Orthorhombic Ti3Co2PtGeSi2 from first principles

Ti3Co2PtGeSi2 was modelled from Ti3Co3GeSi2 (P-62m; itself made from TiCoSi by substitution) by replacing 33.3% of the Co by Pt in an ordered pattern.

Method
Structure relaxed by PBEsol in the program VASP. Also run on that structure: r2SCAN (VASP). Relaxed separately: the machine-learned potential PET-OMat-S.

Computing times, on virtual CPUs of a shared server
Method | k-points | Work | Runs | Total CPU time
PBEsol (VASP) | 6×6×9 | 4 cells of 9 atoms, relaxed | 38 | 3.9 h
r2SCAN (VASP) | 6×6×9 | 4 cells of 9 atoms, fixed geometry | 12 | 83 min
PET-OMat-S | n/a | 4 cells of 9 atoms, relaxed, with phonons and elastic constants | 188 | 1.7 min
This crystal was computed as one of a series. A total includes any relaxation, mostly from another method's geometry, and further runs for band edges, spin states, other properties or references, whose cells and meshes can differ.

The density of states is a broadened average over interpolated bands, and can be 20% or more from the value at the Fermi level itself. The properties listed below are for a state with no moment on Co.

Structure
data_Ti3Co2PtGeSi2
_symmetry_space_group_name_H-M 'Amm2'
_symmetry_Int_Tables_number 38
_cell_length_a 3.771
_cell_length_b 10.375
_cell_length_c 6.215
_cell_angle_alpha 90
_cell_angle_beta 90
_cell_angle_gamma 90
loop_
_atom_site_label
_atom_site_fract_x
_atom_site_fract_y
_atom_site_fract_z
Si1 0 0.1728 0.4914
Ti1 0.5 0.2815 0.2755
Ti2 0.5 0 0.4278
Pt1 0 0 0.7511
Co1 0 0.1253 0.133
Ge1 0.5 0 0.0213

Properties
Property | Method and value
Formation energy (eV/atom) | PBEsol gives −0.843, PET-OMat-S gives −0.776
Volume per atom (Å³) | PBEsol gives 13.51, PET-OMat-S gives 13.96
Bulk modulus (GPa) | PET-OMat-S gives 172
Density of states within 0.4 eV of E_F (states/eV per atom) | PBEsol gives 0.76, r2SCAN gives 0.68

It has no band gap in PBEsol, and the states at the Fermi level are mainly Ti d and Co d.

Stability
At 0 K, PET-OMat-S finds no imaginary vibration in a supercell of 72 atoms.